Computed properties of PbMgSb4O12 (P-31m)

This crystal was modelled from BaCaSb4O12 (P-31m; itself made from CaSb2O6 by substitution) by replacing Ba by Pb, then replacing Ca by Mg.

PBEsol: plane-wave DFT (GPAW), gave the structure
HSE06@PBE: hybrid DFT (GPAW), at the PBEsol geometry
SevenNet-l3i5: machine-learned potential, relaxed for itself
rSCAN: meta-GGA DFT (VASP), at the PBEsol geometry

Computing times, on virtual CPUs of a shared server
Method | k-points | One run
PBEsol (GPAW) | 5×5×2 | 3.3 min on 6 CPUs
rSCAN (VASP) | 5×5×2 | not given
HSE06@PBE (GPAW) | 3×3×1 | 2.8 min on 4 CPUs
SevenNet-l3i5 | n/a | 1.1 s on 1 CPU
One run is the wall time to compute the 18-atom cell from scratch, at fixed geometry with those k-points, plus any analysis of its bands, orbitals and charges, which differs between methods.

The HSE06@PBE k-mesh misses a band edge, which was reached by a step of 0.50 eV along the PBEsol bands. Spin-orbit coupling is left out of the properties listed below, though the crystal holds Pb.

Trigonal, P-31m (No. 162), with a = 5.247 Å, c = 9.877 Å
O 6k (0, 0.3463, 0.620), 6k (0, 0.3828, 0.159)
Mg 1b (0, 0, 1/2)
Sb 4h (1/3, 2/3, 0.273)
Pb 1a (0, 0, 0)

Mg has 6 O at 2.17 Å; Sb has 6 O at 1.98 to 2.01 Å; Pb has 6 O at 2.55 Å.

Property | Method and value
Band gap (eV) | PBEsol gives 2.26, HSE06@PBE gives 3.53, rSCAN gives 2.76
Formation energy (eV/atom) | PBEsol gives −1.633, SevenNet-l3i5 gives −1.570
Volume per atom (Å³) | PBEsol gives 13.09, SevenNet-l3i5 gives 13.68
Bulk modulus (GPa) | SevenNet-l3i5 gives 99
Harmonic-mean electron mass (m_e) | PBEsol gives 0.362

In PBEsol the gap is indirect; the valence edge is mainly O p and Pb s; the conduction edge is mainly Sb s, O p and O s.

At 0 K, SevenNet-l3i5 finds no imaginary vibration in a supercell of 72 atoms.